Relaxed structures: HfOs

In HfOs, every Hf atom was replaced by Ti or Zr. Each began in the structure of HfOs, and the atoms and the lattice relaxed within its symmetry.

HfOs (Pm-3m), relaxed in PBE (VASP):
{"group": "Pm-3m", "cell": {"a": 3.254}, "sites": [["Hf", "1a", 0, 0, 0], ["Os", "1b", 0.5, 0.5, 0.5]]}

HfOs (Pm-3m), relaxed in PW91 (ABINIT):
{"group": "Pm-3m", "cell": {"a": 3.256}, "sites": [["Hf", "1a", 0, 0, 0], ["Os", "1b", 0.5, 0.5, 0.5]]}

HfOs (Pm-3m), relaxed in rSCAN (GPAW):
{"group": "Pm-3m", "cell": {"a": 3.243}, "sites": [["Hf", "1a", 0, 0, 0], ["Os", "1b", 0.5, 0.5, 0.5]]}

HfOs (Pm-3m), relaxed in vdW-DF-cx (SIESTA):
{"group": "Pm-3m", "cell": {"a": 3.232}, "sites": [["Hf", "1a", 0, 0, 0], ["Os", "1b", 0.5, 0.5, 0.5]]}

TiOs (Pm-3m), relaxed in PBE (VASP):
{"group": "Pm-3m", "cell": {"a": 3.093}, "sites": [["Os", "1b", 0.5, 0.5, 0.5], ["Ti", "1a", 0, 0, 0]]}

TiOs (Pm-3m), relaxed in PW91 (ABINIT):
{"group": "Pm-3m", "cell": {"a": 3.094}, "sites": [["Os", "1b", 0.5, 0.5, 0.5], ["Ti", "1a", 0, 0, 0]]}

TiOs (Pm-3m), relaxed in rSCAN (GPAW):
{"group": "Pm-3m", "cell": {"a": 3.079}, "sites": [["Os", "1b", 0.5, 0.5, 0.5], ["Ti", "1a", 0, 0, 0]]}

TiOs (Pm-3m), relaxed in vdW-DF-cx (SIESTA):
{"group": "Pm-3m", "cell": {"a": 3.07}, "sites": [["Os", "1b", 0.5, 0.5, 0.5], ["Ti", "1a", 0, 0, 0]]}

ZrOs (Pm-3m), relaxed in PW91 (ABINIT):
{"group": "Pm-3m", "cell": {"a": 3.281}, "sites": [["Os", "1b", 0.5, 0.5, 0.5], ["Zr", "1a", 0, 0, 0]]}

ZrOs (Pm-3m), relaxed in rSCAN (GPAW):
{"group": "Pm-3m", "cell": {"a": 3.269}, "sites": [["Os", "1b", 0.5, 0.5, 0.5], ["Zr", "1a", 0, 0, 0]]}

ZrOs (Pm-3m), relaxed in vdW-DF-cx (SIESTA):
{"group": "Pm-3m", "cell": {"a": 3.256}, "sites": [["Os", "1b", 0.5, 0.5, 0.5], ["Zr", "1a", 0, 0, 0]]}

TiOs (Pm-3m), held on the lattice of HfOs, relaxed in PBE (VASP):
{"group": "Pm-3m", "cell": {"a": 3.254}, "sites": [["Os", "1b", 0.5, 0.5, 0.5], ["Ti", "1a", 0, 0, 0]]}

TiOs (Pm-3m), held on the lattice of HfOs, relaxed in PW91 (ABINIT):
{"group": "Pm-3m", "cell": {"a": 3.256}, "sites": [["Os", "1b", 0.5, 0.5, 0.5], ["Ti", "1a", 0, 0, 0]]}

TiOs (Pm-3m), held on the lattice of HfOs, relaxed in rSCAN (GPAW):
{"group": "Pm-3m", "cell": {"a": 3.243}, "sites": [["Os", "1b", 0.5, 0.5, 0.5], ["Ti", "1a", 0, 0, 0]]}

TiOs (Pm-3m), held on the lattice of HfOs, relaxed in vdW-DF-cx (SIESTA):
{"group": "Pm-3m", "cell": {"a": 3.232}, "sites": [["Os", "1b", 0.5, 0.5, 0.5], ["Ti", "1a", 0, 0, 0]]}
